Relaxed structures: TiB

Superlattices of TiB and VB were built with (010) interfaces. Each has n planes of Ti and then n of V, and n was varied. Each stands free: its atoms and lattice relaxed, so the two kinds of layer share one in-plane lattice. The two pure crystals are given unstrained, in the same structure.

TiVB2 (Pmc21), 1 + 1 superlattice, relaxed in r2SCAN (VASP):
{"group": "Pmc2_1", "cell": {"a": 2.992, "b": 4.455, "c": 5.878}, "sites": [["B", "2a", 0, 0.1575, 0.9715], ["B", "2b", 0.5, 0.3606, 0.0325], ["Ti", "2b", 0.5, 0.1295, 0.6731], ["V", "2a", 0, 0.375, 0.3229]]}

TiVB2 (Pmc21), 1 + 1 superlattice, relaxed in PBEsol (VASP):
{"group": "Pmc2_1", "cell": {"a": 2.979, "b": 4.424, "c": 5.839}, "sites": [["B", "2a", 0, 0.1559, 0.9713], ["B", "2b", 0.5, 0.361, 0.0324], ["Ti", "2b", 0.5, 0.1295, 0.6733], ["V", "2a", 0, 0.3744, 0.323]]}

TiVB2 (P21/c), 2 + 2 superlattice, relaxed in PBEsol (VASP):
{"group": "P2_1/c", "cell": {"a": 5.95, "b": 4.416, "c": 5.853, "beta": 90.01}, "sites": [["B", "4e", 0.1215, 0.6039, 0.0312], ["B", "4e", 0.3706, 0.103, 0.4694], ["Ti", "4e", 0.3721, 0.6202, 0.3262], ["V", "4e", 0.1232, 0.1221, 0.1761]]}

VB (Pnma), relaxed in r2SCAN (VASP):
{"group": "Pnma", "cell": {"a": 5.653, "b": 2.968, "c": 4.299}, "sites": [["B", "4c", 0.0343, 0.25, 0.6079], ["V", "4c", 0.1727, 0.25, 0.1199]]}
